Relaxed structures: SiGeO4

The Ge and Si atoms of SiGeO4 were arranged in different patterns on the sites that they share. All patterns used one cell of 24 atoms with 8 of these sites, and the atoms and the lattice relaxed.

SiGeO4 (P1), P1 order with 62% unlike pairs, relaxed in PBEsol (VASP):
24
Lattice="2.5178 4.4807 -0.1245 -7.4941 4.447 -0.0886 -5.0367 -0.2374 8.4353" pbc="T T T"
O 0.8 4.511 -0.012
Ge -4.781 6.012 0.379
O -3.539 7.247 0.432
Si -2.358 1.481 0.502
O -1.14 2.562 0.515
O -5.518 5.926 1.95
O -3.073 1.516 1.961
Si -5.13 5.883 3.529
Ge -2.717 1.256 3.644
O -3.592 6.348 3.751
O -0.678 4.105 3.874
O -8.523 5.933 3.926
O -5.331 4.385 4.087
O -6.113 6.907 4.322
Si -7.694 7.198 4.548
O -3.616 2.414 4.579
Si -5.165 2.901 4.695
O -8.02 7.341 6.135
O -5.624 2.918 6.258
O -11.103 6.059 7.656
O -6.034 6.063 7.706
Ge -7.286 7.278 7.707
Ge -4.914 2.774 7.837
O -9.023 4.297 8.298

SiGeO4 (P1), P1 order with 50% unlike pairs, relaxed in PBEsol (VASP):
24
Lattice="2.5196 4.4732 -0.1297 -7.5157 4.448 -0.0907 -5.0509 -0.2413 8.4549" pbc="T T T"
O -4.186 4.38 -0.091
O 0.952 4.51 -0.122
Ge -4.86 5.94 0.305
O -3.562 7.098 0.261
Ge -2.337 1.511 0.571
O -1.087 2.736 0.602
O -5.57 6.028 1.886
O -3.029 1.39 2.16
Si -5.234 5.752 3.454
Si -2.612 1.42 3.732
O -5.708 4.237 3.798
O -3.643 5.93 3.782
O -8.597 6.364 3.816
O -0.263 4.417 4.228
O -6.064 6.841 4.329
O -3.572 2.476 4.522
Ge -5.279 2.779 4.637
Si -7.583 7.34 4.618
O -7.897 7.256 6.206
O -5.765 2.929 6.311
O -3.67 1.569 7.688
Si -7.361 7.197 7.731
Ge -4.914 2.796 7.832
O -6.181 6.075 7.797

SiGeO4 (P1), relaxed in PBEsol (VASP):
24
Lattice="2.5193 4.4826 -0.1111 -7.5615 4.4835 -0.1119 -5.0397 -0.212 8.4141" pbc="T T T"
Ge -4.85 5.971 0.383
O -3.598 7.194 0.448
Ge -2.329 1.488 0.494
O -1.077 2.711 0.56
O -5.606 5.907 1.946
O -3.084 1.424 2.057
Si -5.233 5.879 3.53
Si -2.712 1.396 3.641
O -8.735 6.336 3.762
O -3.695 6.336 3.762
O -5.456 4.384 4.093
O -0.416 4.383 4.093
O -6.215 6.914 4.301
O -3.694 2.431 4.413
Si -7.753 7.369 4.537
Si -5.232 2.886 4.648
O -8.125 7.334 6.121
O -5.604 2.851 6.233
O -11.158 6.047 7.618
O -6.118 6.047 7.619
Ge -7.37 7.269 7.684
Ge -4.849 2.786 7.795
O -9.101 4.273 8.296
O -4.061 4.273 8.296
